Relaxed structures: LaAuS2

In LaAuS2, one La atom in 8 was replaced by Y or Zr. All runs used one cell of 32 atoms, in which the atoms and the lattice relaxed.

LaAuS2 (Pbcm), relaxed in SOGGA (VASP):
{"group": "Pbcm", "cell": {"a": 6.084, "b": 7.231, "c": 7.753}, "sites": [["Au", "4c", 0.4919, 0.25, 0], ["La", "4d", 0.1639, 0.5343, 0.75], ["S", "4c", 0.0791, 0.25, 0], ["S", "4d", 0.376, 0.5952, 0.25]]}

LaAuS2 (Pbcm), relaxed in r2SCAN+D3(BJ)-ATM+SOC (our DFT code):
{"group": "Pbcm", "cell": {"a": 6.261, "b": 7.359, "c": 7.835}, "sites": [["Au", "4c", 0.499, 0.75, 0], ["La", "4d", 0.1612, 0.5371, 0.75], ["S", "4c", 0.0798, 0.25, 0], ["S", "4d", 0.3884, 0.5961, 0.25]]}

Y substituting for La in LaAuS2 (Pbcm), 1 in 8, relaxed in r2SCAN (our DFT code):
32
Lattice="6.328 7.3482 0.01 6.3105 -7.3336 0.01 -6.3068 -0.0073 -7.8632" pbc="T T T"
Au -3.224 1.781 -7.856
S -0.429 -5.547 -7.803
Au 3.188 1.844 -7.837
S 0.518 5.574 -7.792
S 2.436 -4.425 -5.886
La -0.989 -3.419 -5.892
S 3.806 -0.703 -5.884
S -2.599 -0.638 -5.894
La 1.028 0.301 -5.888
Y 7.342 0.293 -5.878
S 2.514 2.996 -5.886
La -1.019 3.979 -5.892
S 6.822 -1.76 -3.976
S 5.893 1.801 -3.969
Au 3.08 -5.553 -3.924
Au 3.163 -1.852 -3.914
S 0.488 -1.832 -3.924
Au 3.182 1.844 -3.933
S -0.488 1.855 -3.923
Au 3.235 5.504 -3.915
La 7.346 -3.925 -1.974
S 3.859 -2.985 -1.955
La 5.315 -0.259 -1.977
S 2.49 0.689 -1.993
S 3.868 4.356 -1.959
La -1.004 -0.267 -1.943
S 8.809 0.696 -1.916
La 7.355 3.416 -1.929
Au 3.22 -1.837 -0.001
S 6.801 -1.824 0.009
Au 9.476 -1.845 0.007
S 5.825 1.862 0.005

Y substituting for La in LaAuS2 (Pbcm), 1 in 8, relaxed in PBEsol (our DFT code):
32
Lattice="6.1232 7.2268 0.0097 6.0976 -7.205 0.0096 -6.0981 -0.0109 -7.8138" pbc="T T T"
S -0.424 -5.45 -7.755
S 0.481 -1.801 -7.802
Au -3.036 1.736 -7.806
Au 3.155 1.814 -7.784
S 0.51 5.472 -7.743
La -0.982 -3.367 -5.855
S -2.393 -0.646 -5.857
La 1.001 0.272 -5.852
La -0.993 3.88 -5.855
S 2.269 -4.376 -5.85
S 3.776 -0.684 -5.847
Y 7.113 0.268 -5.842
S 2.334 2.936 -5.849
S 6.602 -1.733 -3.952
Au 3.056 -5.469 -3.9
S 0.474 -1.801 -3.902
Au 3.004 -1.811 -3.895
S -0.485 1.819 -3.897
Au 3.148 1.814 -3.912
S 5.693 1.777 -3.943
Au 3.048 5.424 -3.883
La 7.111 -3.834 -1.96
La 5.129 -0.233 -1.963
S 2.317 0.693 -1.985
S 3.81 -2.916 -1.946
La -0.982 -0.244 -1.932
S 8.427 0.704 -1.9
La 7.124 3.382 -1.92
S 3.823 4.3 -1.944
Au 3.03 -1.792 -0.01
Au 9.108 -1.8 0.012
S 5.619 1.83 0.003

Y substituting for La in LaAuS2 (Pbcm), 1 in 8, relaxed in SOGGA (VASP):
32
Lattice="6.0748 7.1849 0.0096 6.0491 -7.163 0.0096 -6.0497 -0.011 -7.7633" pbc="T T T"
S 0.484 -1.791 -7.751
Au -3.01 1.721 -7.754
S -0.428 -5.417 -7.706
Au 3.133 1.804 -7.733
S 0.512 5.437 -7.694
S 2.232 -4.342 -5.812
La -0.982 -3.347 -5.817
S 3.774 -0.667 -5.809
S -2.344 -0.634 -5.819
La 0.999 0.268 -5.814
Y 7.057 0.261 -5.804
S 2.292 2.929 -5.812
La -0.991 3.851 -5.817
Au 3.033 -5.442 -3.876
S 0.478 -1.791 -3.878
Au 2.979 -1.797 -3.871
S 6.555 -1.726 -3.925
S -0.488 1.808 -3.871
Au 3.127 1.804 -3.887
S 5.641 1.768 -3.916
Au 3.017 5.397 -3.856
S 2.276 0.678 -1.974
La 7.06 -3.809 -1.947
S 3.8 -2.907 -1.933
La -0.978 -0.24 -1.921
La 5.084 -0.229 -1.95
S 8.338 0.689 -1.886
La 7.073 3.365 -1.908
S 3.813 4.267 -1.932
Au 2.998 -1.777 -0.011
Au 9.035 -1.786 0.013
S 5.568 1.819 0.003

Y substituting for La in LaAuS2 (Pbcm), 1 in 8, relaxed in r2SCAN+D3(BJ)-ATM+SOC (our DFT code):
32
Lattice="6.2449 7.315 0.0099 6.225 -7.2982 0.0098 -6.2226 -0.0084 -7.8361" pbc="T T T"
S -0.444 -5.52 -7.776
Au -3.158 1.767 -7.83
Au 3.168 1.836 -7.809
S 0.531 5.549 -7.764
S 2.368 -4.419 -5.866
La -0.984 -3.399 -5.871
S 3.794 -0.701 -5.864
S -2.514 -0.647 -5.874
La 1.012 0.294 -5.868
Y 7.248 0.292 -5.858
S 2.437 2.975 -5.866
La -1.002 3.954 -5.871
S 6.751 -1.749 -3.964
S 5.795 1.795 -3.955
Au 3.061 -5.531 -3.91
S 0.498 -1.823 -3.911
Au 3.106 -1.842 -3.903
S -0.503 1.845 -3.909
Au 3.162 1.836 -3.921
Au 3.17 5.481 -3.897
La 7.246 -3.902 -1.968
S 3.843 -2.963 -1.951
La 5.244 -0.254 -1.97
S 2.417 0.695 -1.989
S 3.853 4.344 -1.95
La -0.991 -0.262 -1.936
S 8.652 0.703 -1.907
La 7.256 3.405 -1.923
Au 3.154 -1.826 -0.006
S 6.727 -1.815 0.01
Au 9.335 -1.834 0.01
S 5.726 1.853 0.004

Y substituting for La in LaAuS2 (Pbcm), 1 in 8, relaxed in HSE06 (our DFT code):
32
Lattice="6.2774 7.3245 0.0099 6.2483 -7.2998 0.0099 -6.2504 -0.0123 -7.9014" pbc="T T T"
Au -3.102 1.775 -7.895
Au 3.247 1.839 -7.872
S -0.406 -5.527 -7.84
S 0.493 5.548 -7.829
S 2.384 -4.464 -5.915
La -0.997 -3.42 -5.92
S -2.541 -0.684 -5.923
S 3.787 -0.743 -5.913
La 1.027 0.282 -5.917
Y 7.3 0.279 -5.907
S 2.469 2.937 -5.915
La -1.017 3.944 -5.92
S 6.736 -1.752 -3.997
Au 3.241 1.839 -3.955
S 5.865 1.797 -3.988
Au 3.14 -5.525 -3.942
S 0.454 -1.825 -3.943
Au 3.056 -1.842 -3.935
S -0.463 1.846 -3.942
Au 3.126 5.491 -3.931
La 7.286 -3.892 -1.982
S 3.837 -2.919 -1.966
La -1.007 -0.252 -1.952
La 5.256 -0.239 -1.987
S 2.449 0.743 -2.005
S 3.851 4.393 -1.967
S 8.712 0.756 -1.923
La 7.3 3.421 -1.941
Au 3.105 -1.821 -0.005
S 6.711 -1.813 0.009
Au 9.313 -1.83 0.008
S 5.793 1.858 0.005

Zr substituting for La in LaAuS2 (Pbcm), 1 in 8, relaxed in r2SCAN (our DFT code):
32
Lattice="6.2499 7.3149 0.0099 6.2336 -7.3007 0.0098 -6.2293 -0.0071 -7.8762" pbc="T T T"
Au -2.986 -1.848 -7.868
S 0.503 -1.815 -7.86
Au -3.207 1.717 -7.866
S -0.384 -5.574 -7.766
Au 3.125 1.837 -7.835
S 0.543 5.647 -7.73
S 2.267 -4.521 -5.896
La -0.917 -3.454 -5.901
S 3.762 -0.715 -5.894
S -2.75 -0.557 -5.904
La 1.004 0.311 -5.898
Zr 7.219 0.356 -5.888
S 2.484 3.018 -5.896
La -0.972 3.995 -5.901
S 6.771 -1.654 -4.058
S 5.86 1.741 -4.025
Au 3.118 1.837 -3.955
Au 3.021 -5.584 -3.934
Au 3.13 -1.883 -3.919
S 0.497 -1.815 -3.938
S -0.517 1.871 -3.927
Au 3.258 5.467 -3.931
La 7.248 -3.885 -1.985
La 5.283 -0.248 -1.993
S 2.436 0.675 -2.027
S 3.881 4.318 -1.972
S 3.872 -2.989 -1.949
La -0.958 -0.255 -1.933
S 8.678 0.682 -1.889
La 7.256 3.423 -1.925
Au 9.365 -1.876 0.006
S 5.718 1.879 0.002

Zr substituting for La in LaAuS2 (Pbcm), 1 in 8, relaxed in PBEsol (our DFT code):
32
Lattice="6.05 7.2031 0.0096 6.0196 -7.1765 0.0095 -6.0225 -0.0133 -7.8179" pbc="T T T"
S 0.488 -1.783 -7.791
Au 2.993 -1.809 -7.796
Au -3.047 1.641 -7.797
Au 3.102 1.819 -7.78
S -0.39 -5.473 -7.715
S 0.538 5.543 -7.676
S 2.14 -4.464 -5.853
La -0.921 -3.393 -5.858
S 3.763 -0.653 -5.85
S -2.561 -0.572 -5.86
La 0.983 0.294 -5.855
S 2.303 2.968 -5.853
La -0.944 3.89 -5.858
Zr 6.964 0.315 -5.845
S 6.552 -1.634 -4.026
S 5.655 1.73 -3.99
Au 2.966 -5.536 -3.916
S 0.481 -1.783 -3.92
Au 2.987 -1.809 -3.907
S -0.511 1.837 -3.895
Au 3.096 1.819 -3.923
Au 3.083 5.369 -3.872
La 7.008 -3.793 -1.966
S 3.812 -2.932 -1.962
La 5.105 -0.218 -1.973
S 2.266 0.671 -2.022
La -0.93 -0.231 -1.925
S 8.301 0.685 -1.865
La 7.024 3.396 -1.916
S 3.827 4.258 -1.93
Au 3.062 -1.821 -0.022
S 5.518 1.85 -0.002

Zr substituting for La in LaAuS2 (Pbcm), 1 in 8, relaxed in SOGGA (VASP):
32
Lattice="6.0027 7.1621 0.0095 5.9651 -7.1294 0.0094 -5.9717 -0.0163 -7.7709" pbc="T T T"
Au -3.022 1.617 -7.75
S -0.394 -5.437 -7.669
S 0.489 -1.772 -7.743
Au 2.968 -1.784 -7.747
Au 3.086 1.813 -7.732
S 0.54 5.502 -7.63
S 2.11 -4.428 -5.818
La -0.926 -3.369 -5.823
S -2.496 -0.57 -5.825
S 3.762 -0.629 -5.815
La 0.976 0.29 -5.82
Zr 6.908 0.303 -5.81
S 2.259 2.96 -5.818
La -0.944 3.856 -5.823
S 6.499 -1.628 -4.001
S 5.603 1.725 -3.965
Au 2.937 -5.513 -3.892
S 0.483 -1.772 -3.898
Au 2.962 -1.784 -3.885
S -0.512 1.824 -3.869
Au 3.079 1.813 -3.9
Au 3.043 5.346 -3.84
La 6.95 -3.764 -1.953
S 3.796 -2.917 -1.952
La 5.06 -0.21 -1.961
S 2.227 0.658 -2.016
La -0.924 -0.226 -1.913
La 6.969 3.382 -1.906
S 3.814 4.228 -1.916
S 8.211 0.674 -1.848
Au 3.018 -1.799 -0.032
S 5.465 1.84 -0.004

Zr substituting for La in LaAuS2 (Pbcm), 1 in 8, relaxed in r2SCAN+D3(BJ)-ATM+SOC (our DFT code):
32
Lattice="6.1788 7.2836 0.0098 6.1557 -7.2634 0.0097 -6.1549 -0.0101 -7.8453" pbc="T T T"
S 0.509 -1.805 -7.828
Au -3.16 1.689 -7.828
Au 3.11 1.83 -7.803
S -0.402 -5.542 -7.734
S 0.558 5.624 -7.701
S 2.231 -4.495 -5.873
La -0.926 -3.419 -5.878
S 3.753 -0.696 -5.871
S -2.671 -0.574 -5.881
La 0.991 0.31 -5.875
Zr 7.141 0.356 -5.865
S 2.412 3.001 -5.873
La -0.955 3.971 -5.878
S 6.708 -1.639 -4.041
S 5.771 1.742 -4.011
Au 2.99 -5.575 -3.926
Au 3.085 -1.868 -3.913
S 0.503 -1.805 -3.924
Au 3.104 1.83 -3.941
S -0.53 1.861 -3.91
Au 3.203 5.431 -3.906
La 7.162 -3.861 -1.977
S 3.853 -2.972 -1.953
La 5.216 -0.241 -1.985
S 2.373 0.677 -2.022
S 3.865 4.301 -1.952
La -0.951 -0.251 -1.926
S 8.54 0.687 -1.879
La 7.173 3.413 -1.918
Au 9.246 -1.858 0.015
Au 3.185 -1.842 -0.002
S 5.632 1.871 0

Zr substituting for La in LaAuS2 (Pbcm), 1 in 8, relaxed in HSE06 (our DFT code):
32
Lattice="6.2169 7.2965 0.0098 6.1694 -7.2556 0.0097 -6.1807 -0.0205 -7.907" pbc="T T T"
S 0.465 -1.808 -7.891
Au -3.1 1.713 -7.889
Au 3.172 1.826 -7.861
S -0.372 -5.559 -7.788
S 0.53 5.631 -7.755
S 2.202 -4.555 -5.919
La -0.932 -3.447 -5.924
S 3.736 -0.738 -5.917
S -2.706 -0.591 -5.927
La 1.006 0.295 -5.921
Zr 7.193 0.342 -5.912
S 2.452 2.97 -5.919
La -0.951 3.965 -5.924
S 6.694 -1.625 -4.079
Au 3.063 -5.543 -3.956
S 0.459 -1.808 -3.954
S 5.839 1.737 -4.049
Au 3.166 1.826 -3.975
Au 3.045 -1.871 -3.938
S -0.489 1.866 -3.943
Au 3.174 5.45 -3.939
La 7.192 -3.844 -1.986
S 3.845 -2.93 -1.96
La 5.228 -0.216 -1.996
S 2.408 0.725 -2.03
S 3.869 4.346 -1.977
La -0.966 -0.236 -1.946
S 8.601 0.746 -1.902
La 7.215 3.432 -1.94
Au 9.232 -1.85 0.009
Au 3.144 -1.826 0
S 5.698 1.886 0.002
